Relaxed structures: Mo2S3Se

Sheets with different numbers of (001) layers were taken from layered Mo2S3Se, stacked as in the bulk. Indices refer to the conventional cell of the ordered crystal (Pmn21). On the hexagonal axes of the simpler crystal in which S and Se aren't told apart, (001) is of the type {0001}. Each sheet stands free in vacuum, and its atoms and in-plane lattice relaxed.

A sheet of Mo2S3Se (Pmn21), 1 layer, relaxed in PBE+D3(BJ) (VASP):
6
Lattice="3.1841 0 0 0 5.5101 0 0 0 16.2859" pbc="T T F"
Se 0 5.056 6.494
S 1.592 2.303 6.669
Mo 1.592 0.48 8.221
Mo 0 3.207 8.221
S 1.592 2.304 9.788
S 0 5.057 9.757

A sheet of Mo2S3Se (Pmn21), 2 layers, relaxed in PBE+D3(BJ) (VASP):
12
Lattice="3.1818 0 0 0 5.5063 0 0 0 22.4185" pbc="T T F"
Se 0 5.055 6.479
S 1.591 2.302 6.652
Mo 1.591 0.482 8.207
Mo 0 3.205 8.204
S 0 5.051 9.74
S 1.591 2.308 9.772
Se 1.591 0.451 12.647
S 0 3.204 12.813
Mo 1.591 2.301 14.368
Mo 0 5.025 14.37
S 1.591 0.453 15.906
S 0 3.201 15.935
